Relaxed structures: TaMo

Biaxial strain was applied to TaMo in the (0001) plane. Positive strain is tensile. Indices refer to the conventional cell of the ordered crystal (R-3m). On the cubic axes of the simpler crystal in which Mo and Ta aren't told apart, (0001) is of the type {111}. The atoms and the rest of the lattice relaxed, so that the only stress is the imposed one.

TaMo (R-3m), relaxed in rev-vdW-DF2 (CP2K):
{"group": "R-3m", "cell": {"a": 9.146, "c": 5.53}, "sites": [["Mo", "3a", 0, 0, 0], ["Mo", "9d", 0, 0.5, 0.5], ["Ta", "3b", 0, 0, 0.5], ["Ta", "9e", 0, 0.5, 0]]}

TaMo (R-3m), +1.5% biaxial strain in the (0001) plane, relaxed in r2SCAN (VASP):
{"group": "R-3m", "cell": {"a": 9.302, "c": 5.436}, "sites": [["Mo", "3a", 0, 0, 0], ["Mo", "9d", 0, 0.5, 0.5], ["Ta", "3b", 0, 0, 0.5], ["Ta", "9e", 0, 0.5, 0]]}

TaMo (R-3m), +1.5% biaxial strain in the (0001) plane, relaxed in PBEsol (VASP):
{"group": "R-3m", "cell": {"a": 9.217, "c": 5.413}, "sites": [["Mo", "3a", 0, 0, 0], ["Mo", "9d", 0, 0.5, 0.5], ["Ta", "3b", 0, 0, 0.5], ["Ta", "9e", 0, 0.5, 0]]}

TaMo (R-3m), +1.5% biaxial strain in the (0001) plane, relaxed in rev-vdW-DF2 (CP2K):
{"group": "R-3m", "cell": {"a": 9.283, "c": 5.452}, "sites": [["Mo", "3b", 0, 0, 0.5], ["Mo", "9e", 0, 0.5, 0], ["Ta", "3a", 0, 0, 0], ["Ta", "9d", 0, 0.5, 0.5]]}

TaMo (R-3m), +3% biaxial strain in the (0001) plane, relaxed in r2SCAN (VASP):
{"group": "R-3m", "cell": {"a": 9.44, "c": 5.378}, "sites": [["Mo", "3b", 0, 0, 0.5], ["Mo", "9e", 0, 0.5, 0], ["Ta", "3a", 0, 0, 0], ["Ta", "9d", 0, 0.5, 0.5]]}

TaMo (R-3m), +3% biaxial strain in the (0001) plane, relaxed in PBEsol (VASP):
{"group": "R-3m", "cell": {"a": 9.354, "c": 5.352}, "sites": [["Mo", "3b", 0, 0, 0.5], ["Mo", "9e", 0, 0.5, 0], ["Ta", "3a", 0, 0, 0], ["Ta", "9d", 0, 0.5, 0.5]]}

TaMo (R-3m), +3% biaxial strain in the (0001) plane, relaxed in rev-vdW-DF2 (CP2K):
{"group": "R-3m", "cell": {"a": 9.42, "c": 5.391}, "sites": [["Mo", "3b", 0, 0, 0.5], ["Mo", "9e", 0, 0.5, 0], ["Ta", "3a", 0, 0, 0], ["Ta", "9d", 0, 0.5, 0.5]]}

TaMo (R-3m), +4.5% biaxial strain in the (0001) plane, relaxed in r2SCAN (VASP):
{"group": "R-3m", "cell": {"a": 9.577, "c": 5.328}, "sites": [["Mo", "3a", 0, 0, 0], ["Mo", "9d", 0, 0.5, 0.5], ["Ta", "3b", 0, 0, 0.5], ["Ta", "9e", 0, 0.5, 0]]}

TaMo (R-3m), +4.5% biaxial strain in the (0001) plane, relaxed in PBEsol (VASP):
{"group": "R-3m", "cell": {"a": 9.49, "c": 5.302}, "sites": [["Mo", "3b", 0, 0, 0.5], ["Mo", "9e", 0, 0.5, 0], ["Ta", "3a", 0, 0, 0], ["Ta", "9d", 0, 0.5, 0.5]]}

TaMo (R-3m), +4.5% biaxial strain in the (0001) plane, relaxed in rev-vdW-DF2 (CP2K):
{"group": "R-3m", "cell": {"a": 9.558, "c": 5.341}, "sites": [["Mo", "3b", 0, 0, 0.5], ["Mo", "9e", 0, 0.5, 0], ["Ta", "3a", 0, 0, 0], ["Ta", "9d", 0, 0.5, 0.5]]}

TaMo (R-3m), +4.5% biaxial strain in the (0001) plane, other dimensions held, relaxed in r2SCAN (VASP):
{"group": "R-3m", "cell": {"a": 9.577, "c": 5.516}, "sites": [["Mo", "3a", 0, 0, 0], ["Mo", "9d", 0, 0.5, 0.5], ["Ta", "3b", 0, 0, 0.5], ["Ta", "9e", 0, 0.5, 0]]}

TaMo (R-3m), +4.5% biaxial strain in the (0001) plane, other dimensions held, relaxed in PBEsol (VASP):
{"group": "R-3m", "cell": {"a": 9.49, "c": 5.493}, "sites": [["Mo", "3a", 0, 0, 0], ["Mo", "9d", 0, 0.5, 0.5], ["Ta", "3b", 0, 0, 0.5], ["Ta", "9e", 0, 0.5, 0]]}

TaMo (R-3m), +4.5% biaxial strain in the (0001) plane, other dimensions held, relaxed in rev-vdW-DF2 (CP2K):
{"group": "R-3m", "cell": {"a": 9.558, "c": 5.53}, "sites": [["Mo", "3b", 0, 0, 0.5], ["Mo", "9e", 0, 0.5, 0], ["Ta", "3a", 0, 0, 0], ["Ta", "9d", 0, 0.5, 0.5]]}
